Relaxed structures: PbBi2TiO6

In PbBi2TiO6, every Ti atom was replaced by Sn or Hf. Each began in the structure of PbBi2TiO6, and the atoms and the lattice relaxed within its symmetry.

PbBi2TiO6 (R3), relaxed in r2SCAN (our DFT code):
{"group": "R3", "cell": {"a": 5.919, "c": 14.934}, "sites": [["Bi", "3a", 0, 0, 0.2764], ["Bi", "3a", 0, 0, 0.776], ["O", "9b", 0.0109, 0.2612, 0.3843], ["O", "9b", 0.0197, 0.6043, 0.2077], ["Pb", "3a", 0, 0, 0.0024], ["Ti", "3a", 0, 0, 0.4868]]}

PbBi2TiO6 (R3), relaxed in AM05 (VASP):
{"group": "R3", "cell": {"a": 5.875, "c": 15.153}, "sites": [["Bi", "3a", 0, 0, 0.2222], ["Bi", "3a", 0, 0, 0.7232], ["O", "9b", 0.0724, 0.7158, 0.1268], ["O", "9b", 0.0786, 0.4023, 0.2809], ["Pb", "3a", 0, 0, 0], ["Ti", "3a", 0, 0, 0.5141]]}

PbBi2TiO6 (R3), relaxed in r2SCAN+rVV10 (our DFT code):
{"group": "R3", "cell": {"a": 5.915, "c": 14.559}, "sites": [["Bi", "3a", 0, 0, 0.2271], ["Bi", "3a", 0, 0, 0.7283], ["O", "9b", 0.082, 0.73, 0.1232], ["O", "9b", 0.0869, 0.4058, 0.2831], ["Pb", "3a", 0, 0, 0.9956], ["Ti", "3a", 0, 0, 0.5128]]}

PbBi2TiO6 (R3), relaxed in MS-PBEl (VASP):
{"group": "R3", "cell": {"a": 5.914, "c": 15.426}, "sites": [["Bi", "3a", 0, 0, 0.2198], ["Bi", "3a", 0, 0, 0.7216], ["O", "9b", 0.0705, 0.7137, 0.1281], ["O", "9b", 0.077, 0.4031, 0.2804], ["Pb", "3a", 0, 0, 0.9997], ["Ti", "3a", 0, 0, 0.516]]}

PbBi2TiO6 (R3), relaxed in HSEsol (our DFT code):
{"group": "R3", "cell": {"a": 5.862, "c": 14.792}, "sites": [["Bi", "3a", 0, 0, 0.2768], ["Bi", "3a", 0, 0, 0.777], ["O", "9b", 0.0093, 0.2595, 0.3844], ["O", "9b", 0.0188, 0.6024, 0.2073], ["Pb", "3a", 0, 0, 0.0024], ["Ti", "3a", 0, 0, 0.4861]]}

PbBi2TiO6 (R3), relaxed in LDA (SIESTA):
{"group": "R3", "cell": {"a": 5.868, "c": 14.699}, "sites": [["Bi", "3a", 0, 0, 0.2272], ["Bi", "3a", 0, 0, 0.7315], ["O", "9b", 0.0719, 0.7163, 0.1238], ["O", "9b", 0.0814, 0.4076, 0.2797], ["Pb", "3a", 0, 0, 0.9992], ["Ti", "3a", 0, 0, 0.5142]]}

PbBi2SnO6 (R3), relaxed in r2SCAN+rVV10 (our DFT code):
{"group": "R3", "cell": {"a": 6.028, "c": 14.61}, "sites": [["Bi", "3a", 0, 0, 0.2694], ["Bi", "3a", 0, 0, 0.775], ["O", "9b", 0.017, 0.2607, 0.3816], ["O", "9b", 0.0707, 0.7337, 0.546], ["Pb", "3a", 0, 0, 0.0061], ["Sn", "3a", 0, 0, 0.4842]]}

PbBi2SnO6 (R3), relaxed in MS-PBEl (VASP):
{"group": "R3", "cell": {"a": 6.029, "c": 15.527}, "sites": [["Bi", "3a", 0, 0, 0.2183], ["Bi", "3a", 0, 0, 0.7239], ["O", "9b", 0.0562, 0.7213, 0.1252], ["O", "9b", 0.0796, 0.4032, 0.282], ["Pb", "3a", 0, 0, 0.9995], ["Sn", "3a", 0, 0, 0.5192]]}

PbBi2SnO6 (R3), relaxed in HSEsol (our DFT code):
{"group": "R3", "cell": {"a": 5.985, "c": 14.816}, "sites": [["Bi", "3a", 0, 0, 0.2211], ["Bi", "3a", 0, 0, 0.7254], ["O", "9b", 0.0043, 0.5974, 0.7899], ["O", "9b", 0.0866, 0.4085, 0.2845], ["Pb", "3a", 0, 0, 0.9962], ["Sn", "3a", 0, 0, 0.5166]]}

PbBi2SnO6 (R3), relaxed in LDA (SIESTA):
{"group": "R3", "cell": {"a": 5.984, "c": 14.981}, "sites": [["Bi", "3a", 0, 0, 0.2251], ["Bi", "3a", 0, 0, 0.7313], ["O", "9b", 0.002, 0.6128, 0.788], ["O", "9b", 0.0817, 0.4015, 0.2823], ["Pb", "3a", 0, 0, 0.9987], ["Sn", "3a", 0, 0, 0.5165]]}

PbBi2HfO6 (R3), relaxed in r2SCAN (our DFT code):
{"group": "R3", "cell": {"a": 6.045, "c": 14.919}, "sites": [["Bi", "3a", 0, 0, 0.2233], ["Bi", "3a", 0, 0, 0.7253], ["Hf", "3a", 0, 0, 0.5137], ["O", "9b", 0.0038, 0.5977, 0.7896], ["O", "9b", 0.0889, 0.4043, 0.285], ["Pb", "3a", 0, 0, 0.9967]]}

PbBi2HfO6 (R3), relaxed in AM05 (VASP):
{"group": "R3", "cell": {"a": 5.986, "c": 15.167}, "sites": [["Bi", "3a", 0, 0, 0.2747], ["Bi", "3a", 0, 0, 0.7777], ["Hf", "3a", 0, 0, 0.4846], ["O", "9b", 0.0021, 0.6105, 0.2093], ["O", "9b", 0.017, 0.2661, 0.3841], ["Pb", "3a", 0, 0, 0.0003]]}

PbBi2HfO6 (R3), relaxed in r2SCAN+rVV10 (our DFT code):
{"group": "R3", "cell": {"a": 6.031, "c": 14.623}, "sites": [["Bi", "3a", 0, 0, 0.2709], ["Bi", "3a", 0, 0, 0.7741], ["Hf", "3a", 0, 0, 0.4871], ["O", "9b", 0.0214, 0.2634, 0.381], ["O", "9b", 0.0724, 0.7346, 0.5457], ["Pb", "3a", 0, 0, 0.0051]]}

PbBi2HfO6 (R3), relaxed in MS-PBEl (VASP):
{"group": "R3", "cell": {"a": 6.027, "c": 15.44}, "sites": [["Bi", "3a", 0, 0, 0.2203], ["Bi", "3a", 0, 0, 0.7225], ["Hf", "3a", 0, 0, 0.5155], ["O", "9b", 0.0605, 0.7236, 0.1255], ["O", "9b", 0.0822, 0.4013, 0.2826], ["Pb", "3a", 0, 0, 0.9998]]}

PbBi2HfO6 (R3), relaxed in HSEsol (our DFT code):
{"group": "R3", "cell": {"a": 6.001, "c": 14.746}, "sites": [["Bi", "3a", 0, 0, 0.2752], ["Bi", "3a", 0, 0, 0.7776], ["Hf", "3a", 0, 0, 0.4862], ["O", "9b", 0.0171, 0.2611, 0.3813], ["O", "9b", 0.0765, 0.7365, 0.5437], ["Pb", "3a", 0, 0, 0.0037]]}

PbBi2HfO6 (R3), relaxed in LDA (SIESTA):
{"group": "R3", "cell": {"a": 5.967, "c": 14.882}, "sites": [["Bi", "3a", 0, 0, 0.2684], ["Bi", "3a", 0, 0, 0.7736], ["Hf", "3a", 0, 0, 0.4854], ["O", "9b", 0.0029, 0.6137, 0.2114], ["O", "9b", 0.0157, 0.265, 0.3849], ["Pb", "3a", 0, 0, 0.0011]]}
